Computed properties of Pb2SrZr3O9 (P4/mmm)

Pb2SrZr3O9 was built from Ba2SrTi3O9 (P4/mmm; itself made from BaTiO3 by substitution) by replacing Ti by Zr, then replacing Ba by Pb.

Structure relaxed by PBE in our DFT code. Also run on that structure: the hybrid HSE06 (VASP) and LAK (VASP). Relaxed separately: the machine-learned potential SevenNet-l3i5.

Computing times, on virtual CPUs of a shared Intel Xeon (Granite Rapids) server
Method | k-points | One run
PBE (our DFT code) | 6×6×2 | 19 s on 1 CPU
LAK (VASP) | 6×6×2 | not given
HSE06 (VASP) | 3×3×1 | not given
SevenNet-l3i5 | n/a | under 1 s on 1 CPU
One run is the wall time to compute the 15-atom cell from scratch, at fixed geometry with those k-points, plus any analysis of its bands, orbitals and charges, which differs between methods.

A machine-learned potential finds that this structure, once disturbed, distorts and gains at least 36 meV per atom. The HSE06 k-mesh misses a band edge, which was reached by a step of 0.82 eV along the PBE bands. Spin-orbit coupling is left out of the properties listed below, though the crystal holds Pb.

Band gap (eV): PBE gives 2.66, HSE06 gives 3.94, LAK gives 3.21
Formation energy (eV/atom): PBE gives −2.697, SevenNet-l3i5 gives −2.647
Volume per atom (Å³): PBE gives 14.62, SevenNet-l3i5 gives 14.88
Harmonic-mean electron mass (m_e): LAK gives 0.615
Highest TO phonon at Γ (cm⁻¹): PBE gives 732, SevenNet-l3i5 gives 733

In PBE the gap is indirect.

At 0 K, PBE finds it unstable, with imaginary vibration at the zone centre (down to 115i cm⁻¹).

data_Pb2SrZr3O9
_symmetry_space_group_name_H-M 'P4/mmm'
_symmetry_Int_Tables_number 123
_cell_length_a 4.181
_cell_length_b 4.181
_cell_length_c 12.548
_cell_angle_alpha 90
_cell_angle_beta 90
_cell_angle_gamma 90
loop_
_atom_site_label
_atom_site_fract_x
_atom_site_fract_y
_atom_site_fract_z
O1 0 0.5 0
O2 0 0 0.1669
O3 0 0.5 0.3378
O4 0 0 0.5
Zr1 0 0 0
Zr2 0 0 0.3343
Sr1 0.5 0.5 0.5
Pb1 0.5 0.5 0.1672

Zr has 6 O at 2.08 to 2.10 Å.